Computed properties of Sr2Cu (Pnnm)

This crystal was derived from Sr2Au (Pnnm) by replacing Au by Cu.

r2SCAN: meta-GGA DFT (our DFT code), gave the structure
HSE06: hybrid DFT (our DFT code), relaxed for itself
PBEsol: plane-wave DFT (our DFT code), relaxed for itself
MACE-MPA-0: machine-learned potential, relaxed for itself

Computing times, on virtual CPUs of a shared AMD EPYC server
Method | k-points | One run
r2SCAN (our DFT code) | 5×5×8 | 54 s on 1 CPU
PBEsol (our DFT code) | 5×5×8 | 30 s on 1 CPU
r2SCAN+D3(BJ) (VASP) | 5×5×8 | not given
MS-PBEl (VASP) | 5×5×8 | not given
HSE06 (our DFT code) | 4×4×7 | 58 s on 4 CPUs
HISS (our DFT code) | 4×4×7 | 53 s on 4 CPUs
MACE-MPA-0 | n/a | under 1 s on 1 CPU
One run is the wall time to compute the 6-atom cell from scratch, at fixed geometry with those k-points, plus any analysis of its bands, orbitals and charges, which differs between methods.

HSE06 tends to make a metal's bands too wide and its moments too large, so a GGA is often nearer to measurement. The density of states is a broadened average over interpolated bands, and can be 20% or more from the value at the Fermi level itself.

The crystal is orthorhombic (Pnnm). Its primitive cell in POSCAR format:
Sr2Cu
1.0
0 -7.2088 0
0 0 7.5398
-4.4475 0 0
Sr Cu
4 2
Direct
0.2643 0.3272 0
0.7357 0.6728 0
0.7643 0.1728 0.5
0.2357 0.8272 0.5
0 0 0
0.5 0.5 0.5

At 0 K, r2SCAN finds no imaginary vibration at the zone centre. In r2SCAN it is unstable against its elements.

Property | r2SCAN | HSE06 | PBEsol | MACE-MPA-0
Formation energy (eV/atom) | 0.035 | 0.014 | 0.052 | −0.004
Volume per atom (Å³) | 40.29 | 41.75 | 38.14 | 40.57
Bulk modulus (GPa) | n/a | 17 | 20 | 19
Density of states at E_F (states/eV per atom) | 0.66 | 0.62 | 0.67 | n/a
Shear modulus (GPa) | n/a | 9 | 10 | 9
Debye temperature from elasticity (K) | n/a | 165 | 165 | 163
Highest phonon at Γ (cm⁻¹) | 134 | 130 | 139 | 132

It has no band gap in r2SCAN, and the states at the Fermi level are mainly Sr s and Sr d. It has none in HSE06 or HISS either.